Crystal record: YMn2Al2 (Imma)

The starting structure is that of SmAl4 (Imma), with the Al on one of its sites replaced by Mn, and Sm replaced by Y.

VASP relaxed the atoms and the lattice in PBE, with PBE PAW potentials (Al, Mn_pv, Y_sv), a 520 eV cutoff, Gaussian smearing of 0.1 eV and 7×7×7 k-points along the computed cell's own vectors. The spins are collinear and spin–orbit coupling is left out, so no moment has an orbital part. An atom's moment is the part within a sphere round it, so the atoms' moments needn't add up to the cell's.

Computing times, on virtual CPUs of a shared server
Method | k-points | Work | Runs | Total CPU time
PBE (VASP) | 7×7×7 | 1 cell of 10 atoms, relaxed | 8 | 5.4 h
A total includes any relaxation, mostly from another method's geometry, and further runs for band edges, spin states, other properties or references, whose cells and meshes can differ.

The PBE formation energy is against the pure elements, each relaxed by the same method, and has no fitted corrections. In a test on known compounds, such values lay typically 0.05 eV per atom from measured enthalpies, and over 0.18 in one case of ten. It doesn't show whether the crystal is stable against other compounds.

The crystal is orthorhombic (Imma). Its 10-atom cell in extended XYZ format, in Å:
10
Lattice="-4.1362 0 0 0 6.2752 0 2.0681 -3.1376 -6.4042" pbc="T T T"
Al -2.068 0 0
Al -2.068 3.138 0
Al -2.068 1.569 -5.032
Al 0 1.569 -1.373
Mn 0 2.598 -3.796
Mn -2.068 0.54 -2.608
Mn -2.068 2.598 -2.608
Mn 0 0.54 -3.796
Y 0 4.706 -1.733
Y -2.068 -1.569 -4.671

Spin moments in μB, in the same order of atoms:
PBE: 0.00 0.00 0.00 0.00 0.00 0.00 0.00 0.00 0.00 0.00

Net spin moment of the 10-atom cell: PBE gives 0.00 μB
Formation energy: PBE gives −0.192 eV/atom
Volume: PBE gives 16.62 Å³ per atom

In PBE the state given has no atom with a moment of 0.1 μB or more, and no gap or one of under 0.1 eV. Its spins started with sizes of 4 μB on Mn. The crystal was first relaxed from a start with parallel spins, and two other patterns of signs were then tried at that geometry. Both ended with much the same moments as the first. An order that wasn't tried may lie lower. The relaxation kept the symmetry of the atoms and their starting spins. Any distortions of under 0.02 Å were then averaged out.